Mg3Cd2HgS6 (P3m1)

The starting structure is that of CdS (P6_3mc), with 1/2 of the Cd replaced by Mg and 1/6 of the Cd replaced by Hg in one ordered arrangement.

We optimised the atoms and lattice with plane-wave r2SCAN in our DFT code, keeping the symmetry. We then ran the hybrid HSE06 (our DFT code) on the result.

Computing times, on virtual CPUs of a shared AMD EPYC server
Method | k-points | One run
r2SCAN (our DFT code) | 7×7×1 | 35 s on 1 CPU
r2SCAN+SOC (our DFT code) | 7×7×1 | 61 s on 2 CPUs
MVS (VASP) | 7×7×1 | not given
B3LYP (VASP) | 4×4×1 | not given
HSE06 (our DFT code) | 4×4×1 | 74 s on 1 CPU
One run is the wall time to compute the 12-atom cell from scratch, at fixed geometry with those k-points, plus any analysis of its bands, orbitals and charges, which differs between methods.

Spin-orbit coupling is left out of the properties listed below, though the crystal holds Hg. The formation energy's elemental references include the S8 molecule. For the thermal conductivity, force constants were fitted to randomly displaced supercells, with k-meshes of their own, for the phonons' Boltzmann equation with three-phonon, four-phonon and isotope scattering. The crystal is perfect, ordered and at its 0 K volume, and conduction and scattering by electrons are left out. With r2SCAN or PBEsol, half of about 90 measured crystals came within a fifth and nine in ten within a factor of 2, not counting the softest and most anharmonic, for which no value is given. A random alloy can conduct several times less than an ordered one, and tens of times less if its masses differ widely. A learned potential lacks long-range dipole forces, and is typically 10 to 25% from DFT.

The crystal is trigonal (P3m1). Its primitive cell in extended XYZ format, in Å:
12
Lattice="4.0997 0 0 -2.0498 3.5504 0 0 0 19.9061" pbc="T T T"
Mg 2.05 1.183 19.841
Mg 2.05 1.183 6.548
Mg 0 0 16.661
S 0 0 5.832
S 2.05 1.183 2.39
S 0 0 12.504
S 2.05 1.183 9.01
S 0 0 19.113
S 2.05 1.183 15.936
Cd 0 0 3.283
Cd 2.05 1.183 13.383
Hg 0 0 9.945

Method | Band gap (eV) | Formation energy (eV/atom) | Volume per atom (Å³) | Mean lattice thermal conductivity at 300 K (W/(m K))
r2SCAN | 1.50 | −1.142 | 24.15 | 5.04
HSE06 | 2.07 | n/a | n/a | n/a

In r2SCAN the gap is direct; the valence edge is mainly S p. Local-orbital LDA in the program CP2K disagrees on the band gap, giving 0.92 eV. LDA in the program GPAW disagrees on the band gap, giving 0.96 eV.

At 0 K, r2SCAN finds no imaginary vibration at the zone centre, though PBEsol in the program VASP finds a vibration that is very soft or unstable.